Relaxed structures: Ti3MoN2

One point defect at a time was put into strained Ti3MoN2: Mo-on-Ti antisite (site 3 of 3); Ti interstitial; B interstitial. The perfect cell has 30 atoms. Its lattice was held, and the atoms relaxed.

Ti3MoN2 (Imm2), under -3% of biaxial strain in the (001) plane ({001} on the underlying tetragonal axes), relaxed in PBE:
{"group": "Imm2", "cell": {"a": 4.042, "b": 4.064, "c": 8.843}, "sites": [["Mo", "2b", 0, 0.5, 0.519], ["N", "2a", 0, 0, 0.9964], ["N", "2b", 0, 0.5, 0.7553], ["Ti", "2a", 0, 0, 0.2326], ["Ti", "2a", 0, 0, 0.7625], ["Ti", "2b", 0, 0.5, 0.9843]]}

A neutral Mo-on-Ti antisite (site 3 of 3) in Ti3MoN2 (Imm2), under -3% of biaxial strain in the (001) plane ({001} on the underlying tetragonal axes), 30-atom cell, relaxed in PBE:
30
Lattice="2.0319 -6.0633 -4.4214 -2.0319 6.0633 -4.4214 6.0958 2.0211 4.4214" pbc="T T T"
N 0 0 -8.786
Ti 0 0 -6.739
N 2.036 0.012 -6.689
Mo 2.011 -4.037 -4.591
Mo 1.993 0.005 -4.586
N 2.038 -2.019 -4.389
N 2.01 2.025 -4.379
Ti 4.064 -2.021 -4.287
Ti -0.013 2.026 -4.279
Ti 4.051 1.978 -4.309
Ti 6.1 -2.132 -2.313
N 4.064 -2.021 -2.263
Ti 2.028 -1.911 -2.313
Ti 2.027 1.919 -2.313
N 4.06 2.009 -2.267
N -0.003 2.07 -2.264
Ti 2.037 6.165 -2.313
Mo 0 0 -2.063
Ti 4.042 4.02 -2.062
Ti 0.022 4.064 -2.062
Ti 3.965 -4.039 -2.046
Ti 4.163 -0.003 -2.046
Mo 4.064 -2.021 -0.164
Mo 4.103 2.016 -0.165
Mo 4.085 6.058 -0.17
N 4.086 -0.004 0.042
N 4.058 4.04 0.032
Ti 2.045 0.043 0.112
Ti 6.109 -0.005 0.142
N 6.099 -0.049 2.157

A neutral Ti interstitial in Ti3MoN2 (Imm2), under -3% of biaxial strain in the (001) plane ({001} on the underlying tetragonal axes), 30-atom cell, relaxed in PBE:
31
Lattice="2.0319 -6.0633 -4.4214 -2.0319 6.0633 -4.4214 6.0958 2.0211 4.4214" pbc="T T T"
Ti 0 0.038 -6.732
N 2.043 0.021 -6.638
Mo 1.763 -4.022 -4.552
Mo 2.104 0.073 -4.571
Ti 0.925 4.033 -4.604
N 2.02 -1.985 -4.467
N 6.092 2.028 -4.35
N 2.023 2.226 -4.383
Ti 4.062 -2.042 -4.299
Ti -0.015 1.663 -4.26
Ti 4.103 1.711 -4.193
Ti 6.13 -2.088 -2.538
Ti 2.009 -1.977 -2.497
Ti 2.002 2.232 -2.377
Ti 2.046 5.841 -2.381
N 4.036 -2.03 -2.175
N -0.013 2.002 -2.233
N 4.048 1.991 -2.214
Ti 4.262 4.033 -2.078
Ti -0.25 4.055 -2.066
Ti 4.129 -4.022 -1.989
Ti -0.002 0.005 -1.965
Ti 4.084 -0.028 -2.001
Mo 5.277 -2.015 -0.278
Mo 4.011 1.945 -0.152
N 4.054 4.017 -0.084
Mo 4.324 6.059 -0.121
N 4.015 -0.213 0.032
Ti 1.984 0.317 0.209
Ti 6.097 0.363 0.201
N 6.107 0.024 2.213

A neutral B interstitial in Ti3MoN2 (Imm2), under -3% of biaxial strain in the (001) plane ({001} on the underlying tetragonal axes), 30-atom cell, relaxed in PBE:
31
Lattice="2.0319 -6.0633 -4.4214 -2.0319 6.0633 -4.4214 6.0958 2.0211 4.4214" pbc="T T T"
N 0.021 -0.059 -8.746
N 2.033 -0.031 -6.623
Mo 2.033 -0.031 -4.575
Mo 2.039 -4.074 -4.527
N 2.063 -2.038 -4.351
N 2.003 1.975 -4.351
Ti 4.091 -1.951 -4.222
Ti -0.025 1.889 -4.222
Ti 4.064 1.895 -4.207
Ti 2.045 -2.027 -2.292
Ti 6.092 1.931 -2.26
Ti 2.022 1.965 -2.292
Ti 2.038 6.092 -2.26
N 4.062 -2.051 -2.204
Ti 6.097 -2.052 -2.22
N 0.004 1.989 -2.204
N 4.059 1.969 -2.201
Ti 3.999 -4.071 -2.018
Ti 0.034 -0.028 -1.967
Ti 4.033 -0.034 -1.967
Ti 0.068 4.009 -2.018
Ti 4.065 4.011 -2.049
Mo 4.059 -2.052 -0.106
Mo 3.974 2.018 -0.125
Mo 4.156 6.005 -0.125
B 6.097 -2.052 0.094
N 4.045 -0.003 0.097
N 4.065 4.011 0.09
Ti 2.033 -0.031 0.231
Ti 6.098 0.064 0.215
N 6.104 -0.01 2.22
